Relaxed structures: Sc9In3N2

In Sc9In3N2, every Sc atom was replaced by Al or Ga. Each began in the structure of Sc9In3N2, and the atoms and the lattice relaxed within its symmetry.

Sc9In3N2 (P-3m1), relaxed in PBEsol:
{"group": "P-3m1", "cell": {"a": 6.276, "c": 7.695}, "sites": [["In", "1a", 0, 0, 0], ["In", "2d", "1/3", "2/3", 0.6656], ["N", "2d", "1/3", "2/3", 0.1644], ["Sc", "3e", 0, 0.5, 0], ["Sc", "6i", 0.1705, 0.3409, 0.3283]]}

Sc9In3N2 (P-3m1), relaxed in HISS:
{"group": "P-3m1", "cell": {"a": 6.326, "c": 7.784}, "sites": [["In", "1a", 0, 0, 0], ["In", "2d", "1/3", "2/3", 0.6648], ["N", "2d", "1/3", "2/3", 0.1625], ["Sc", "3e", 0, 0.5, 0], ["Sc", "6i", 0.1705, 0.3411, 0.3274]]}

Sc9In3N2 (P-3m1), relaxed in HSE06:
{"group": "P-3m1", "cell": {"a": 6.334, "c": 7.785}, "sites": [["In", "1a", 0, 0, 0], ["In", "2d", "1/3", "2/3", 0.665], ["N", "2d", "1/3", "2/3", 0.1634], ["Sc", "3e", 0, 0.5, 0], ["Sc", "6i", 0.1709, 0.3418, 0.3274]]}

Al9In3N2 (P-3m1), unstable to distortion according to a learned potential, relaxed in PBEsol:
{"group": "P-3m1", "cell": {"a": 6.099, "c": 7.526}, "sites": [["Al", "3e", 0, 0.5, 0], ["Al", "6i", 0.161, 0.322, 0.3371], ["In", "1a", 0, 0, 0], ["In", "2d", "1/3", "2/3", 0.6354], ["N", "2d", "1/3", "2/3", 0.93]]}

Al9In3N2 (P-3m1), unstable to distortion according to a learned potential, relaxed in HISS:
{"group": "P-3m1", "cell": {"a": 6.089, "c": 7.522}, "sites": [["Al", "3e", 0, 0.5, 0], ["Al", "6i", 0.1623, 0.3246, 0.3406], ["In", "1a", 0, 0, 0], ["In", "2d", "1/3", "2/3", 0.6428], ["N", "2d", "1/3", "2/3", 0.9349]]}

Al9In3N2 (P-3m1), unstable to distortion according to a learned potential, relaxed in HSE06:
{"group": "P-3m1", "cell": {"a": 6.115, "c": 7.56}, "sites": [["Al", "3e", 0, 0.5, 0], ["Al", "6i", 0.1615, 0.323, 0.3392], ["In", "1a", 0, 0, 0], ["In", "2d", "1/3", "2/3", 0.6404], ["N", "2d", "1/3", "2/3", 0.9339]]}

Ga9In3N2 (P-3m1), unstable to distortion according to a learned potential, relaxed in PBEsol:
{"group": "P-3m1", "cell": {"a": 6.159, "c": 7.562}, "sites": [["Ga", "3e", 0, 0.5, 0], ["Ga", "6i", 0.1568, 0.3136, 0.3282], ["In", "1a", 0, 0, 0], ["In", "2d", "1/3", "2/3", 0.6988], ["N", "2d", "1/3", "2/3", 0.4083]]}

Ga9In3N2 (P-3m1), unstable to distortion according to a learned potential, relaxed in HISS:
{"group": "P-3m1", "cell": {"a": 6.377, "c": 7.274}, "sites": [["Ga", "3e", 0, 0.5, 0], ["Ga", "6i", 0.1654, 0.3308, 0.3277], ["In", "1a", 0, 0, 0], ["In", "2d", "1/3", "2/3", 0.7078], ["N", "2d", "1/3", "2/3", 0.4135]]}

Ga9In3N2 (P-3m1), unstable to distortion according to a learned potential, relaxed in HSE06:
{"group": "P-3m1", "cell": {"a": 6.387, "c": 7.378}, "sites": [["Ga", "3e", 0, 0.5, 0], ["Ga", "6i", 0.1643, 0.3286, 0.3274], ["In", "1a", 0, 0, 0], ["In", "2d", "1/3", "2/3", 0.7055], ["N", "2d", "1/3", "2/3", 0.4121]]}

Al9In3N2 (P-3m1), held on the lattice of Sc9In3N2, relaxed in r2SCAN:
{"group": "P-3m1", "cell": {"a": 6.338, "c": 7.78}, "sites": [["Al", "3e", 0, 0.5, 0], ["Al", "6i", 0.1575, 0.315, 0.3434], ["In", "1a", 0, 0, 0], ["In", "2d", "1/3", "2/3", 0.6434], ["N", "2d", "1/3", "2/3", 0.9419]]}

Al9In3N2 (P-3m1), held on the lattice of Sc9In3N2, relaxed in PBEsol:
{"group": "P-3m1", "cell": {"a": 6.276, "c": 7.695}, "sites": [["Al", "3e", 0, 0.5, 0], ["Al", "6i", 0.16, 0.32, 0.3399], ["In", "1a", 0, 0, 0], ["In", "2d", "1/3", "2/3", 0.6407], ["N", "2d", "1/3", "2/3", 0.9383]]}

Al9In3N2 (P-3m1), held on the lattice of Sc9In3N2, relaxed in HISS:
{"group": "P-3m1", "cell": {"a": 6.326, "c": 7.784}, "sites": [["Al", "3e", 0, 0.5, 0], ["Al", "6i", 0.162, 0.324, 0.345], ["In", "1a", 0, 0, 0], ["In", "2d", "1/3", "2/3", 0.6497], ["N", "2d", "1/3", "2/3", 0.9437]]}

Al9In3N2 (P-3m1), held on the lattice of Sc9In3N2, relaxed in HSE06:
{"group": "P-3m1", "cell": {"a": 6.334, "c": 7.785}, "sites": [["Al", "3e", 0, 0.5, 0], ["Al", "6i", 0.1601, 0.3202, 0.3428], ["In", "1a", 0, 0, 0], ["In", "2d", "1/3", "2/3", 0.6462], ["N", "2d", "1/3", "2/3", 0.943]]}
